Crystal record: SrLaInSn (F-43m)

This crystal was derived from CaLaInSn (F-43m) by replacing Ca by Sr.

Method
We optimised the atoms and lattice with plane-wave r2SCAN in our DFT code, keeping the symmetry. For comparison we relaxed it with the hybrid HSE06 (our DFT code) and PBEsol (our DFT code).

Computing times, on virtual CPUs of a shared AMD EPYC server
Method | k-points | One run
r2SCAN (our DFT code) | 9×9×9 | 26 s on 1 CPU
PBEsol (our DFT code) | 9×9×9 | 26 s on 1 CPU
LAK (VASP) | 9×9×9 | not given
HSE06 (our DFT code) | 7×7×7 | 55 s on 4 CPUs
One run is the wall time to compute the 4-atom cell from scratch, at fixed geometry with those k-points, plus any analysis of its bands, orbitals and charges, which differs between methods.

The plasma energy is the unscreened one, from the bands' slopes on the Fermi surface, which was sampled on a fine grid of its own, and not on the k-mesh. It is not the plasmon's energy, which is shifted by transitions between bands. Among metals that have been measured, Drude fits to optical data mostly come within 10% of such values for simple and noble metals. They are up to about 40% lower for transition metals and their compounds, and lower still for strongly correlated ones. The product ρλ of resistivity and mean free path follows from the Fermi surface alone, which was sampled on a fine grid of its own, and not on the k-mesh. It assumes one mean free path λ for all electrons, and gives neither ρ nor λ by itself. The smaller it is, the less resistivity a thin film's or wire's surfaces add. As a guide to real films it is rough: among metals that have been measured, fits to resistivity against thickness match it for some, and are larger for most, at times tenfold. HSE06 tends to make a metal's bands too wide and its moments too large, so a GGA is often nearer to measurement.

Structure
Cubic, F-43m (No. 216), with a = 7.989 Å
Sr 4a (0, 0, 0)
In 4c (1/4, 1/4, 1/4)
Sn 4d (1/4, 1/4, 3/4)
La 4b (0, 0, 1/2)

Properties
Property | r2SCAN | HSE06 | PBEsol
Formation energy (eV/atom) | −0.632 | −0.577 | −0.564
Volume per atom (Å³) | 31.87 | 31.67 | 30.37
Drude plasma energy (mean over directions), in eV | 4.58 | n/a | 4.28
Resistivity times mean free path, ρλ (mean over directions), in 10⁻¹⁶ Ω m² | 15.4 | n/a | 15.8
Bulk modulus (GPa) | n/a | n/a | 44

It has no band gap in r2SCAN. It has none in HSE06 either.

Stability
At 0 K, r2SCAN finds no imaginary vibration at the zone centre.